Relaxed structures: Ti7MnGe4

Biaxial strain was applied to Ti7MnGe4 in the (001) plane. Positive strain is tensile. Indices refer to the conventional cell of the ordered crystal (C2/m). On the tetragonal axes of the simpler crystal in which Ti and Mn aren't told apart, (001) is of the type {110}. The atoms and the rest of the lattice relaxed, so that the only stress is the imposed one.

Ti7MnGe4 (C2/m), relaxed in HSE06:
{"group": "C2/m", "cell": {"a": 5.11, "b": 14.103, "c": 5.122, "beta": 93.73}, "sites": [["Ge", "8j", 0.2412, 0.3644, 0.2422], ["Mn", "2b", 0, 0.5, 0], ["Ti", "2a", 0, 0, 0], ["Ti", "2c", 0, 0, 0.5], ["Ti", "2d", 0, 0.5, 0.5], ["Ti", "8j", 0.2454, 0.1793, 0.2548]]}

Ti7MnGe4 (C2/m), -0.8% biaxial strain in the (001) plane, relaxed in PBEsol:
{"group": "C2/m", "cell": {"a": 5.038, "b": 13.975, "c": 5.107, "beta": 94.7}, "sites": [["Ge", "8j", 0.2383, 0.1362, 0.7392], ["Mn", "2c", 0, 0, 0.5], ["Ti", "2a", 0, 0, 0], ["Ti", "2b", 0, 0.5, 0], ["Ti", "2d", 0, 0.5, 0.5], ["Ti", "8j", 0.2423, 0.3213, 0.7574]]}

Ti7MnGe4 (C2/m), -0.8% biaxial strain in the (001) plane, relaxed in r2SCAN:
{"group": "C2/m", "cell": {"a": 5.086, "b": 14.038, "c": 5.154, "beta": 93.68}, "sites": [["Ge", "8j", 0.2405, 0.1362, 0.7412], ["Mn", "2c", 0, 0, 0.5], ["Ti", "2a", 0, 0, 0], ["Ti", "2b", 0, 0.5, 0], ["Ti", "2d", 0, 0.5, 0.5], ["Ti", "8j", 0.2447, 0.3217, 0.7554]]}

Ti7MnGe4 (C2/m), -0.8% biaxial strain in the (001) plane, relaxed in HSE06:
{"group": "C2/m", "cell": {"a": 5.069, "b": 13.99, "c": 5.139, "beta": 93.38}, "sites": [["Ge", "8j", 0.2415, 0.3641, 0.2421], ["Mn", "2b", 0, 0.5, 0], ["Ti", "2a", 0, 0, 0], ["Ti", "2c", 0, 0, 0.5], ["Ti", "2d", 0, 0.5, 0.5], ["Ti", "8j", 0.2455, 0.1789, 0.2548]]}

Ti7MnGe4 (C2/m), +0.8% biaxial strain in the (001) plane, relaxed in PBEsol:
{"group": "C2/m", "cell": {"a": 5.119, "b": 14.201, "c": 5.073, "beta": 95.25}, "sites": [["Ge", "8j", 0.2382, 0.1357, 0.7398], ["Mn", "2c", 0, 0, 0.5], ["Ti", "2a", 0, 0, 0], ["Ti", "2b", 0, 0.5, 0], ["Ti", "2d", 0, 0.5, 0.5], ["Ti", "8j", 0.2424, 0.3205, 0.7568]]}

Ti7MnGe4 (C2/m), +0.8% biaxial strain in the (001) plane, relaxed in r2SCAN:
{"group": "C2/m", "cell": {"a": 5.168, "b": 14.264, "c": 5.12, "beta": 94.21}, "sites": [["Ge", "8j", 0.2403, 0.1356, 0.7418], ["Mn", "2c", 0, 0, 0.5], ["Ti", "2a", 0, 0, 0], ["Ti", "2b", 0, 0.5, 0], ["Ti", "2d", 0, 0.5, 0.5], ["Ti", "8j", 0.2448, 0.3211, 0.7548]]}

Ti7MnGe4 (C2/m), +0.8% biaxial strain in the (001) plane, relaxed in HSE06:
{"group": "C2/m", "cell": {"a": 5.151, "b": 14.216, "c": 5.106, "beta": 94.06}, "sites": [["Ge", "8j", 0.241, 0.3648, 0.2423], ["Mn", "2b", 0, 0.5, 0], ["Ti", "2a", 0, 0, 0], ["Ti", "2c", 0, 0, 0.5], ["Ti", "2d", 0, 0.5, 0.5], ["Ti", "8j", 0.2454, 0.1798, 0.2547]]}

Ti7MnGe4 (C2/m), +1.6% biaxial strain in the (001) plane, relaxed in PBEsol:
{"group": "C2/m", "cell": {"a": 5.16, "b": 14.313, "c": 5.056, "beta": 95.48}, "sites": [["Ge", "8j", 0.2384, 0.1354, 0.7403], ["Mn", "2c", 0, 0, 0.5], ["Ti", "2a", 0, 0, 0], ["Ti", "2b", 0, 0.5, 0], ["Ti", "2d", 0, 0.5, 0.5], ["Ti", "8j", 0.2426, 0.3201, 0.7563]]}

Ti7MnGe4 (C2/m), +1.6% biaxial strain in the (001) plane, relaxed in r2SCAN:
{"group": "C2/m", "cell": {"a": 5.208, "b": 14.377, "c": 5.104, "beta": 94.45}, "sites": [["Ge", "8j", 0.2402, 0.1353, 0.7421], ["Mn", "2c", 0, 0, 0.5], ["Ti", "2a", 0, 0, 0], ["Ti", "2b", 0, 0.5, 0], ["Ti", "2d", 0, 0.5, 0.5], ["Ti", "8j", 0.2448, 0.3207, 0.7546]]}

Ti7MnGe4 (C2/m), +1.6% biaxial strain in the (001) plane, relaxed in HSE06:
{"group": "C2/m", "cell": {"a": 5.191, "b": 14.329, "c": 5.089, "beta": 94.38}, "sites": [["Ge", "8j", 0.2406, 0.1349, 0.7424], ["Mn", "2c", 0, 0, 0.5], ["Ti", "2a", 0, 0, 0], ["Ti", "2b", 0, 0.5, 0], ["Ti", "2d", 0, 0.5, 0.5], ["Ti", "8j", 0.2453, 0.3198, 0.7547]]}

Ti7MnGe4 (C2/m), +1.6% biaxial strain in the (001) plane, other dimensions held, relaxed in PBEsol:
{"group": "C2/m", "cell": {"a": 5.16, "b": 14.313, "c": 5.09, "beta": 95.05}, "sites": [["Ge", "8j", 0.2387, 0.1354, 0.7404], ["Mn", "2c", 0, 0, 0.5], ["Ti", "2a", 0, 0, 0], ["Ti", "2b", 0, 0.5, 0], ["Ti", "2d", 0, 0.5, 0.5], ["Ti", "8j", 0.2429, 0.3205, 0.7562]]}

Ti7MnGe4 (C2/m), +1.6% biaxial strain in the (001) plane, other dimensions held, relaxed in r2SCAN:
{"group": "C2/m", "cell": {"a": 5.209, "b": 14.377, "c": 5.137, "beta": 94.04}, "sites": [["Ge", "8j", 0.2406, 0.3646, 0.2423], ["Mn", "2b", 0, 0.5, 0], ["Ti", "2a", 0, 0, 0], ["Ti", "2c", 0, 0, 0.5], ["Ti", "2d", 0, 0.5, 0.5], ["Ti", "8j", 0.2452, 0.1789, 0.2544]]}

Ti7MnGe4 (C2/m), +1.6% biaxial strain in the (001) plane, other dimensions held, relaxed in HSE06:
{"group": "C2/m", "cell": {"a": 5.192, "b": 14.329, "c": 5.121, "beta": 93.81}, "sites": [["Ge", "8j", 0.2414, 0.1351, 0.743], ["Mn", "2c", 0, 0, 0.5], ["Ti", "2a", 0, 0, 0], ["Ti", "2b", 0, 0.5, 0], ["Ti", "2d", 0, 0.5, 0.5], ["Ti", "8j", 0.2459, 0.3202, 0.7541]]}
